Relaxed structures: PdAg5

Films of PdAg5 with (100) faces were cut to different thicknesses. Each has the bulk's composition, and bare surfaces. The in-plane lattice was held at the bulk's, and all atoms relaxed.

The (100) surface of PdAg5 (Cmmm), 4.0 Å film, relaxed in r2SCAN:
12
Lattice="12.1575 0 0 0 4.054 0 0 0 15.0235" pbc="T T F"
Ag 0 2.027 6.291
Ag 2.128 0 6.421
Ag 10.03 0 6.421
Ag 4.174 2.027 6.593
Ag 7.983 2.027 6.593
Pd 6.079 0 6.85
Pd 0 0 8.173
Ag 1.905 2.027 8.431
Ag 10.253 2.027 8.431
Ag 3.951 0 8.603
Ag 8.206 0 8.603
Ag 6.079 2.027 8.732

The (100) surface of PdAg5 (Cmmm), 4.0 Å film, relaxed in PBEsol:
12
Lattice="12.0127 0 0 0 4.0085 0 0 0 15.0235" pbc="T T F"
Ag 0 2.004 6.311
Ag 2.096 0 6.432
Ag 9.917 0 6.432
Ag 4.116 2.004 6.605
Ag 7.897 2.004 6.605
Pd 6.006 0 6.838
Pd 0 0 8.185
Ag 1.89 2.004 8.419
Ag 10.122 2.004 8.419
Ag 3.91 0 8.592
Ag 8.103 0 8.592
Ag 6.006 2.004 8.713

The (100) surface of PdAg5 (Cmmm), 6.1 Å film, relaxed in r2SCAN:
18
Lattice="12.1575 0 0 0 4.054 0 0 0 17.0471" pbc="T T F"
Ag 2.034 0 6.534
Ag 10.124 0 6.534
Ag 4.123 2.027 6.454
Ag 8.034 2.027 6.454
Pd 6.079 0 6.572
Ag 0 2.027 6.56
Pd 0 0 8.524
Ag 4.084 0 8.524
Ag 8.073 0 8.524
Ag 2.058 2.027 8.524
Ag 6.079 2.027 8.524
Ag 10.099 2.027 8.524
Ag 2.034 0 10.513
Pd 6.079 0 10.476
Ag 10.124 0 10.513
Ag 0 2.027 10.487
Ag 4.123 2.027 10.593
Ag 8.034 2.027 10.593

The (100) surface of PdAg5 (Cmmm), 6.1 Å film, relaxed in PBEsol:
18
Lattice="12.0127 0 0 0 4.0085 0 0 0 17.0471" pbc="T T F"
Ag 2.009 0 6.548
Ag 10.004 0 6.548
Ag 4.066 2.004 6.48
Ag 7.947 2.004 6.48
Pd 6.006 0 6.586
Ag 0 2.004 6.574
Pd 0 0 8.524
Ag 4.032 0 8.524
Ag 7.981 0 8.524
Ag 2.032 2.004 8.524
Ag 6.006 2.004 8.524
Ag 9.981 2.004 8.524
Ag 2.009 0 10.5
Pd 6.006 0 10.461
Ag 10.004 0 10.5
Ag 0 2.004 10.473
Ag 4.066 2.004 10.568
Ag 7.947 2.004 10.568

The (100) surface of PdAg5 (Cmmm), 8.1 Å film, relaxed in r2SCAN:
24
Lattice="12.1575 0 0 0 4.054 0 0 0 19.0706" pbc="T T F"
Ag 2.068 0 6.487
Ag 10.089 0 6.487
Ag 0 2.027 6.482
Ag 4.146 2.027 6.466
Ag 8.011 2.027 6.466
Pd 6.079 0 6.624
Pd 0 0 8.432
Ag 4.076 0 8.54
Ag 8.082 0 8.54
Ag 2.031 2.027 8.471
Ag 10.126 2.027 8.471
Ag 6.079 2.027 8.588
Ag 2.003 0 10.531
Ag 10.154 0 10.531
Ag 0 2.027 10.483
Pd 6.079 0 10.639
Ag 4.047 2.027 10.599
Ag 8.11 2.027 10.599
Pd 0 0 12.447
Ag 4.011 0 12.583
Ag 8.147 0 12.583
Ag 1.933 2.027 12.604
Ag 6.079 2.027 12.589
Ag 10.225 2.027 12.604

The (100) surface of PdAg5 (Cmmm), 8.1 Å film, relaxed in PBEsol:
24
Lattice="12.0127 0 0 0 4.0085 0 0 0 19.0706" pbc="T T F"
Ag 2.038 0 6.517
Ag 9.975 0 6.517
Ag 0 2.004 6.512
Ag 4.086 2.004 6.503
Ag 7.927 2.004 6.503
Pd 6.006 0 6.644
Pd 0 0 8.45
Ag 4.024 0 8.547
Ag 7.988 0 8.547
Ag 2.007 2.004 8.485
Ag 10.005 2.004 8.485
Ag 6.006 2.004 8.591
Ag 1.982 0 10.524
Ag 10.031 0 10.524
Ag 0 2.004 10.479
Pd 6.006 0 10.62
Ag 3.999 2.004 10.585
Ag 8.014 2.004 10.585
Pd 0 0 12.427
Ag 3.968 0 12.553
Ag 8.044 0 12.553
Ag 1.92 2.004 12.567
Ag 6.006 2.004 12.558
Ag 10.093 2.004 12.567
